Tetragonal Sr2Pt4NiGe3 from first principles

The starting structure is a calculated one from the Alexandria database (agm004506577).

Method
We optimised the atoms and lattice with plane-wave r2SCAN in our DFT code, keeping the symmetry. For comparison we relaxed it with PBEsol (our DFT code), the machine-learned potential MACE-MPA-0 and the hybrid HISS (our DFT code).

Computing times, on virtual CPUs of a shared AMD EPYC server
Method | k-points | One run
r2SCAN (our DFT code) | 7×7×3 | 80 s on 1 CPU
r2SCAN (VASP) | 7×7×3 | not given
PBEsol (our DFT code) | 7×7×3 | 41 s on 1 CPU
LAK (VASP) | 7×7×3 | not given
HISS (our DFT code) | 7×7×3 | 95 s on 6 CPUs
HSE06 (our DFT code) | 7×7×3 | 84 s on 6 CPUs
MACE-MPA-0 | n/a | under 1 s on 1 CPU
PBEsol+DMFT (w2dynamics) | 8×8×4 | not given
One run is the wall time to compute the 10-atom cell from scratch, at fixed geometry with those k-points, plus any analysis of its bands, orbitals and charges, which differs between methods. DMFT's k-points and times are for primitive cells, which can have fewer atoms, and one run covers its bands and all the iterations of its loop.

The properties listed below are for a state with no moment on Ni. HISS tends to make a metal's bands too wide and its moments too large, so a GGA is often nearer to measurement. HISS is a doubly range-separated hybrid on PBE, with exact exchange only at middle range. The density of states is a broadened average over interpolated bands, and can be 20% or more from the value at the Fermi level itself. The k-mesh alone can make changes of about 3% in the density of states, so its trend here is hardly resolved.

Structure
The crystal is tetragonal (P-4m2). Its primitive cell in extended XYZ format, in Å:
10
Lattice="0 -4.3606 0 4.3606 0 0 0 0 10.0686" pbc="T T T"
Ni 0 0 0
Ge 2.18 -2.18 0
Ge 0 -2.18 6.326
Ge 2.18 0 3.743
Sr 0 -2.18 2.435
Sr 2.18 0 7.634
Pt 2.18 -2.18 5.034
Pt 0 0 5.034
Pt 0 -2.18 8.803
Pt 2.18 0 1.265

Properties
Method | Formation energy (eV/atom) | Bulk modulus (GPa) | Density of states within 0.4 eV of E_F (states/eV per atom) | Shear modulus (GPa)
r2SCAN | −0.744 | n/a | 0.68 | n/a
PBEsol | −0.698 | 120 | 0.71 | 23
MACE-MPA-0 | −0.706 | 97 | n/a | 17
HISS | n/a | n/a | 0.45 | n/a

Stability
At 0 K, PBEsol finds no imaginary vibration at the zone centre.